Relaxed structures: Be

Hydrostatic pressure was applied to Be. The atoms and the lattice relaxed at each pressure.

Be (P63/mmc), relaxed in PBE+D3 (VASP):
{"group": "P6_3/mmc", "cell": {"a": 2.226, "c": 3.53}, "sites": [["Be", "2d", "1/3", "2/3", 0.75]]}

Be (P63/mmc), at 2.5 GPa, relaxed in PBEsol (our DFT code):
{"group": "P6_3/mmc", "cell": {"a": 2.238, "c": 3.543}, "sites": [["Be", "2d", "1/3", "2/3", 0.75]]}

Be (P63/mmc), at 2.5 GPa, relaxed in PBE+D3 (VASP):
{"group": "P6_3/mmc", "cell": {"a": 2.212, "c": 3.509}, "sites": [["Be", "2d", "1/3", "2/3", 0.75]]}

Be (P63/mmc), at 2.5 GPa, relaxed in r2SCAN (our DFT code):
{"group": "P6_3/mmc", "cell": {"a": 2.244, "c": 3.554}, "sites": [["Be", "2d", "1/3", "2/3", 0.75]]}

Be (P63/mmc), at 5 GPa, relaxed in PBEsol (our DFT code):
{"group": "P6_3/mmc", "cell": {"a": 2.223, "c": 3.523}, "sites": [["Be", "2d", "1/3", "2/3", 0.75]]}

Be (P63/mmc), at 5 GPa, relaxed in PBE+D3 (VASP):
{"group": "P6_3/mmc", "cell": {"a": 2.198, "c": 3.489}, "sites": [["Be", "2d", "1/3", "2/3", 0.75]]}

Be (P63/mmc), at 5 GPa, relaxed in r2SCAN (our DFT code):
{"group": "P6_3/mmc", "cell": {"a": 2.23, "c": 3.534}, "sites": [["Be", "2d", "1/3", "2/3", 0.75]]}

Be (P63/mmc), at 10 GPa, relaxed in PBEsol (our DFT code):
{"group": "P6_3/mmc", "cell": {"a": 2.198, "c": 3.486}, "sites": [["Be", "2d", "1/3", "2/3", 0.75]]}

Be (P63/mmc), at 10 GPa, relaxed in PBE+D3 (VASP):
{"group": "P6_3/mmc", "cell": {"a": 2.174, "c": 3.454}, "sites": [["Be", "2d", "1/3", "2/3", 0.75]]}

Be (P63/mmc), at 10 GPa, relaxed in r2SCAN (our DFT code):
{"group": "P6_3/mmc", "cell": {"a": 2.204, "c": 3.497}, "sites": [["Be", "2d", "1/3", "2/3", 0.75]]}
